Relaxed structures: MoC

One point defect at a time was put into MoC: Mo vacancy; C interstitial. The perfect cell has 36 atoms. Its lattice was held, and the atoms relaxed.

A neutral Mo vacancy in MoC (P-6m2), 36-atom cell, relaxed in PBE (VASP):
{"group": "R3m", "cell": {"a": 8.754, "c": 16.957}, "sites": [["C", "9b", 0.215, 0.43, 0.7524], ["C", "9b", 0.2159, 0.4317, 0.5804], ["C", "9b", 0.2209, 0.1105, 0.4158], ["C", "9b", 0.2216, 0.4431, 0.2518], ["C", "9b", 0.2216, 0.1108, 0.2493], ["C", "9b", 0.2218, 0.4436, 0.4171], ["Mo", "3a", 0, 0, 0.159], ["Mo", "3a", 0, 0, 0.3315], ["Mo", "3a", 0, 0, 0.5002], ["Mo", "3a", 0, 0, 0.6681], ["Mo", "3a", 0, 0, 0.8401], ["Mo", "18c", 0.0005, 0.3348, 0.1667], ["Mo", "18c", 0.004, 0.3347, 0.6667]]}

A neutral C interstitial in MoC (P-6m2), 36-atom cell, relaxed in PBE (VASP):
{"group": "R3m", "cell": {"a": 8.754, "c": 16.957}, "sites": [["C", "3a", 0, 0, 0.1929], ["C", "9b", 0.1084, 0.2168, 0.1932], ["C", "9b", 0.1098, 0.2197, 0.6927], ["C", "9b", 0.1106, 0.2211, 0.8601], ["C", "9b", 0.1106, 0.2212, 0.5267], ["C", "9b", 0.1107, 0.5554, 0.0277], ["C", "9b", 0.111, 0.2221, 0.0262], ["Mo", "9b", 0.2189, 0.4377, 0.7743], ["Mo", "9b", 0.2192, 0.4385, 0.9457], ["Mo", "9b", 0.222, 0.4441, 0.2769], ["Mo", "9b", 0.2221, 0.4441, 0.6097], ["Mo", "9b", 0.2221, 0.4442, 0.1101], ["Mo", "9b", 0.2222, 0.4444, 0.4433]]}
